Crystal record: Mg3MoO6 (C2/m)

Mg3MoO6 was built from Ca3MoO6 (C2/m) by replacing Ca by Mg.

Method
We optimised the atoms and lattice with plane-wave HSE06 in VASP, keeping the symmetry. We then ran RPA@r2SCAN (VASP) on the result. For comparison we relaxed it with r2SCAN (VASP).

Computing times, on virtual CPUs of a shared Intel Xeon server
Method | k-points | One run
HSE06 (VASP) | 3×3×3 | 7.9 min on 8 CPUs
r2SCAN (VASP) | 7×7×7 | 3.3 min on 2 CPUs
TM (VASP) | 7×7×7 | 3.5 min on 2 CPUs
RPA@r2SCAN (VASP) | n/a | 79 min on 16 CPUs
One run is the wall time to compute the 10-atom cell from scratch, at fixed geometry with those k-points, plus any analysis of its bands, orbitals and charges, which differs between methods. Semilocal runs correct the energies, forces and stresses of HSE06 (VASP) for a coarse k-mesh, and a single run's time leaves them out. The RPA's time for a cell covers about twenty starts of its program, on the primitive cell and several k-meshes, which count as one run.

A machine-learned potential finds that this structure, once disturbed, distorts and gains at least 7 meV per atom. The RPA's numerical error is about 5 meV per atom in a crystal with a clear gap and 15 in one without, or at times three times that, so it doesn't resolve smaller differences. The HSE06 k-mesh is coarse, which can put its gap about 0.05 eV off.

Structure
The crystal is monoclinic (C2/m). Its primitive cell in POSCAR format:
Mg3MoO6
1.0
4.6503 -2.7022 0.1169
4.6503 2.7022 0.1169
-2.8685 0 4.1263
O Mg Mo
6 3 1
Direct
0.2812 0.2812 0.1137
0.7188 0.7188 0.8863
0.8286 0.3363 0.3425
0.1714 0.6637 0.6575
0.6637 0.1714 0.6575
0.3363 0.8286 0.3425
0 0 0
0.25 0.25 0.6898
0.75 0.75 0.3102
0.5 0.5 0.5

Mo has 6 O at 1.89 to 1.91 Å.

Properties
Property | Method and value
Band gap (eV) | HSE06 gives 3.19, r2SCAN gives 2.07
Formation energy (eV/atom) | HSE06 gives −2.417, r2SCAN gives −2.618, RPA@r2SCAN gives −2.520
Volume per atom (Å³) | HSE06 gives 10.55, r2SCAN gives 10.55
Harmonic-mean electron mass (m_e) | HSE06 gives 1.217, r2SCAN gives 1.306
Harmonic-mean hole mass (m_e) | HSE06 gives 2.41

In HSE06 the gap is direct.

Stability
At 0 K, the machine-learned potential PET-OMAD-S finds a vibration that is very soft or unstable.